Computed properties of MoFeRhNi (I-4m2)

The starting structure is a calculated one from the Alexandria database (agm005185545).

Method
PBEsol: plane-wave DFT (our DFT code), gave the structure
PET-OMat-S: machine-learned potential, relaxed for itself
r2SCAN: meta-GGA DFT (VASP), at the PBEsol geometry
SCAN+rVV10: meta-GGA DFT (VASP), at the PBEsol geometry

Computing times, on virtual CPUs of a shared AMD EPYC server
Method | k-points | One run
PBEsol (our DFT code) | 14×14×14 | 1.8 min on 1 CPU
r2SCAN (VASP) | 14×14×14 | not given
SCAN+rVV10 (VASP) | 14×14×14 | not given
PET-OMat-S | n/a | under 1 s on 1 CPU
PBEsol+DMFT (w2dynamics) | 10×10×10 | not given
One run is the wall time to compute the 4-atom cell from scratch, at fixed geometry with those k-points, plus any analysis of its bands, orbitals and charges, which differs between methods. DMFT's k-points and times are for primitive cells, which can have fewer atoms, and one run covers its bands and all the iterations of its loop.

SCAN+rVV10 is the meta-GGA SCAN with nonlocal correlation for dispersion forces. The density of states is a broadened average over interpolated bands, and can be 20% or more from the value at the Fermi level itself. Bulk MoFeRhNi was computed with parallel spins. At its relaxed geometry under PBEsol, the lower of two antiparallel starts ends about 80 meV per magnetic atom higher, and no other order was tried.

Structure
The crystal is tetragonal (I-4m2). Its primitive cell in POSCAR format:
MoFeRhNi
1.0
-1.8208 1.8208 3.7664
1.8208 -1.8208 3.7664
1.8208 1.8208 -3.7664
Fe Ni Mo Rh
1 1 1 1
Direct
0.5 0.5 0
0.25 0.75 0.5
0 0 0
0.75 0.25 0.5

Properties
Property | PBEsol | PET-OMat-S | r2SCAN | SCAN+rVV10
Formation energy (eV/atom) | −0.097 | −0.085 | n/a | n/a
Spin moment per atom (μB) | 0.57 | n/a | 0.64 | 0.64
Volume per atom (Å³) | 12.49 | 13.01 | n/a | n/a
Bulk modulus (GPa) | 256 | 206 | n/a | n/a
Density of states at E_F (states/eV per atom) | 0.75 | n/a | 0.58 | 0.54
Shear modulus (GPa) | 118 | 97 | n/a | n/a

It has no band gap in PBEsol. The hybrid HISS in our DFT code has no result, as its electronic state failed the program's own checks. The hybrid HSE06 in our DFT code has no result, as its electronic state failed the program's own checks. Dynamical mean-field theory (PBEsol+DMFT in w2dynamics; U = 6.6 eV and J = 0.82 eV on Fe d; U = 3.2 eV and J = 0.53 eV on Mo d; U = 8.5 eV and J = 0.93 eV on Ni d; U = 4.5 eV and J = 0.67 eV on Rh d) describes the paramagnet at 600 K. Such results depend on U and J. The paramagnet is a metal whose quasiparticles are damped, so its mass enhancement is rough. It has a mass enhancement of 3.0 and unscreened d moments of up to 1.6 μB.

Stability
At 0 K, PBEsol finds no imaginary vibration at the zone centre.